Orthorhombic In2TeO from first principles

In2TeO was derived from In2TeS (Fmmm; itself made from InTe by substitution) by rearranging the S and Te atoms into a pattern of space group Ama2, then replacing S by O.

Method
The geometry is from LDA (VASP, 520 eV cutoff) under symmetry constraints. Values from the machine-learned potential MACE-MPA-0 follow a separate relaxation.

Computing times, on virtual CPUs of a shared server
Method | k-points | One run
LDA (VASP) | 5×4×4 | 4.8 min on 4 CPUs
MACE-MPA-0 | n/a | under 1 s on 1 CPU
One run is the wall time to compute the 16-atom cell from scratch, at fixed geometry with those k-points, plus any analysis of its bands, orbitals and charges, which differs between methods.

An atom moved by 1.0 Å as the cell relaxed, so its bonds may not be those that it was built with. A machine-learned potential finds that this structure, once disturbed, distorts and gains at least 80 meV per atom. Spin-orbit coupling is left out of the properties listed below, though the crystal holds Te.

Structure
The crystal is orthorhombic, Ama2 (No. 40), with a = 6.366 Å, b = 11.566 Å, c = 10.390 Å. Its sites are O 4b (1/4, 0.3349, 0.3656), 4b (1/4, 0.1196, 0.7272); Te 4b (1/4, 0.2380, 0.0472), 4b (3/4, 0.0605, 0.2604); In 4a (0, 0, 0.5817), 4a (0, 0, 0.9746), 8c (0.005, 0.2378, 0.7716).

Properties
Band gap (eV): LDA gives 0.22
Formation energy (eV/atom): LDA gives −0.605, MACE-MPA-0 gives −0.588
Volume per atom (Å³): LDA gives 23.91, MACE-MPA-0 gives 28.16

The LDA gap is so narrow that the bands may be crossed or inverted.

Stability
At 0 K, MACE-MPA-0 finds it unstable, with imaginary vibration at the zone centre (down to 61i cm⁻¹).